Relaxed structures: BaTiO3

Biaxial strain was applied to BaTiO3 in the (001) plane. Positive strain is tensile. The atoms and the rest of the lattice relaxed, so that the only stress is the imposed one.

BaTiO3 (Amm2), relaxed in LDA (GPAW):
{"group": "Amm2", "cell": {"a": 3.935, "b": 5.605, "c": 5.616}, "sites": [["Ba", "2a", 0, 0, 0.0015], ["O", "2a", 0, 0, 0.49], ["O", "4e", 0.5, 0.2469, 0.7381], ["Ti", "2b", 0.5, 0, 0.5122]]}

BaTiO3 (Amm2), +1% biaxial strain in the (001) plane, relaxed in LDA (GPAW):
{"group": "Amm2", "cell": {"a": 3.974, "b": 5.661, "c": 5.586}, "sites": [["Ba", "2a", 0, 0, 0.0021], ["O", "2a", 0, 0, 0.4904], ["O", "4e", 0.5, 0.2462, 0.737], ["Ti", "2b", 0.5, 0, 0.5134]]}

BaTiO3 (Amm2), +2% biaxial strain in the (001) plane, relaxed in LDA (GPAW):
{"group": "Amm2", "cell": {"a": 4.013, "b": 5.717, "c": 5.561}, "sites": [["Ba", "2a", 0, 0, 0.0022], ["O", "2a", 0, 0, 0.491], ["O", "4e", 0.5, 0.2455, 0.7363], ["Ti", "2b", 0.5, 0, 0.5141]]}

BaTiO3 (Amm2), +3% biaxial strain in the (001) plane, relaxed in LDA (GPAW):
{"group": "Amm2", "cell": {"a": 4.053, "b": 5.773, "c": 5.538}, "sites": [["Ba", "2a", 0, 0, 0.0027], ["O", "2a", 0, 0, 0.4911], ["O", "4e", 0.5, 0.2444, 0.7353], ["Ti", "2b", 0.5, 0, 0.5155]]}

BaTiO3 (Amm2), +3% biaxial strain in the (001) plane, other dimensions held, relaxed in LDA (GPAW):
{"group": "Amm2", "cell": {"a": 4.053, "b": 5.773, "c": 5.616}, "sites": [["Ba", "2a", 0, 0, 0.0043], ["O", "2a", 0, 0, 0.4899], ["O", "4e", 0.5, 0.2434, 0.7337], ["Ti", "2b", 0.5, 0, 0.5183]]}
